Relaxed structures: K2PO3F

A uniaxial stress strained K2PO3F along [100]. Positive strain is tensile. The atoms and the rest of the lattice relaxed, so that the only stress is the imposed one.

K2PO3F (Pnma), relaxed in r2SCAN (VASP):
{"group": "Pnma", "cell": {"a": 7.549, "b": 5.931, "c": 10.059}, "sites": [["F", "4c", 0.0232, 0.25, 0.4447], ["K", "4c", 0.012, 0.25, 0.7198], ["K", "4c", 0.1731, 0.25, 0.0733], ["O", "4c", 0.1788, 0.75, 0.0477], ["O", "8d", 0.2382, 0.5358, 0.8338], ["P", "4c", 0.2371, 0.25, 0.4117]]}

K2PO3F (Pnma), relaxed in PBEsol (VASP):
{"group": "Pnma", "cell": {"a": 7.594, "b": 5.95, "c": 10.051}, "sites": [["F", "4c", 0.0255, 0.25, 0.4491], ["K", "4c", 0.0139, 0.25, 0.7224], ["K", "4c", 0.1764, 0.25, 0.0707], ["O", "4c", 0.1708, 0.75, 0.0429], ["O", "8d", 0.2433, 0.5347, 0.8291], ["P", "4c", 0.2371, 0.25, 0.4085]]}

K2PO3F (Pnma), -1.2% uniaxial strain along [100], relaxed in r2SCAN (VASP):
{"group": "Pnma", "cell": {"a": 7.456, "b": 5.942, "c": 10.091}, "sites": [["F", "4c", 0.0198, 0.25, 0.4435], ["K", "4c", 0.0116, 0.25, 0.7191], ["K", "4c", 0.1702, 0.25, 0.075], ["O", "4c", 0.1808, 0.75, 0.0495], ["O", "8d", 0.2363, 0.5363, 0.8356], ["P", "4c", 0.2368, 0.25, 0.4129]]}

K2PO3F (Pnma), -1.2% uniaxial strain along [100], relaxed in PBEsol (VASP):
{"group": "Pnma", "cell": {"a": 7.503, "b": 5.963, "c": 10.08}, "sites": [["F", "4c", 0.0219, 0.25, 0.4481], ["K", "4c", 0.0139, 0.25, 0.7216], ["K", "4c", 0.1735, 0.25, 0.0725], ["O", "4c", 0.1731, 0.75, 0.0451], ["O", "8d", 0.2416, 0.5353, 0.8311], ["P", "4c", 0.2366, 0.25, 0.41]]}

K2PO3F (Pnma), +1.2% uniaxial strain along [100], relaxed in r2SCAN (VASP):
{"group": "Pnma", "cell": {"a": 7.637, "b": 5.917, "c": 10.03}, "sites": [["F", "4c", 0.0258, 0.25, 0.4449], ["K", "4c", 0.0125, 0.25, 0.72], ["K", "4c", 0.1752, 0.25, 0.0718], ["O", "4c", 0.1779, 0.75, 0.0462], ["O", "8d", 0.2398, 0.5352, 0.8322], ["P", "4c", 0.2372, 0.25, 0.4104]]}

K2PO3F (Pnma), +1.2% uniaxial strain along [100], relaxed in PBEsol (VASP):
{"group": "Pnma", "cell": {"a": 7.686, "b": 5.935, "c": 10.024}, "sites": [["F", "4c", 0.0293, 0.25, 0.45], ["K", "4c", 0.0135, 0.25, 0.7232], ["K", "4c", 0.1791, 0.25, 0.0691], ["O", "4c", 0.1686, 0.75, 0.0409], ["O", "8d", 0.2445, 0.5341, 0.8274], ["P", "4c", 0.2379, 0.25, 0.4072]]}

K2PO3F (Pnma), +2.4% uniaxial strain along [100], relaxed in r2SCAN (VASP):
{"group": "Pnma", "cell": {"a": 7.727, "b": 5.904, "c": 10.003}, "sites": [["F", "4c", 0.0289, 0.25, 0.4457], ["K", "4c", 0.0127, 0.25, 0.7206], ["K", "4c", 0.1776, 0.25, 0.0705], ["O", "4c", 0.1764, 0.75, 0.0447], ["O", "8d", 0.2412, 0.5346, 0.8306], ["P", "4c", 0.2376, 0.25, 0.4093]]}

K2PO3F (Pnma), +2.4% uniaxial strain along [100], relaxed in PBEsol (VASP):
{"group": "Pnma", "cell": {"a": 7.777, "b": 5.923, "c": 9.997}, "sites": [["F", "4c", 0.0338, 0.25, 0.4517], ["K", "4c", 0.0127, 0.25, 0.7248], ["K", "4c", 0.182, 0.25, 0.0674], ["O", "4c", 0.1647, 0.75, 0.0379], ["O", "8d", 0.2461, 0.5336, 0.8251], ["P", "4c", 0.239, 0.25, 0.4054]]}

K2PO3F (Pnma), +2.4% uniaxial strain along [100], other dimensions held, relaxed in r2SCAN (VASP):
{"group": "Pnma", "cell": {"a": 7.727, "b": 5.931, "c": 10.059}, "sites": [["F", "4c", 0.0289, 0.25, 0.4463], ["K", "4c", 0.0129, 0.25, 0.7212], ["K", "4c", 0.1782, 0.25, 0.0706], ["O", "4c", 0.1763, 0.75, 0.0442], ["O", "8d", 0.2415, 0.5355, 0.8313], ["P", "4c", 0.2374, 0.25, 0.4096]]}

K2PO3F (Pnma), +2.4% uniaxial strain along [100], other dimensions held, relaxed in PBEsol (VASP):
{"group": "Pnma", "cell": {"a": 7.777, "b": 5.95, "c": 10.049}, "sites": [["F", "4c", 0.0359, 0.25, 0.4544], ["K", "4c", 0.0129, 0.25, 0.727], ["K", "4c", 0.1841, 0.25, 0.0666], ["O", "4c", 0.1602, 0.75, 0.0339], ["O", "8d", 0.2485, 0.5346, 0.8237], ["P", "4c", 0.2393, 0.25, 0.404]]}
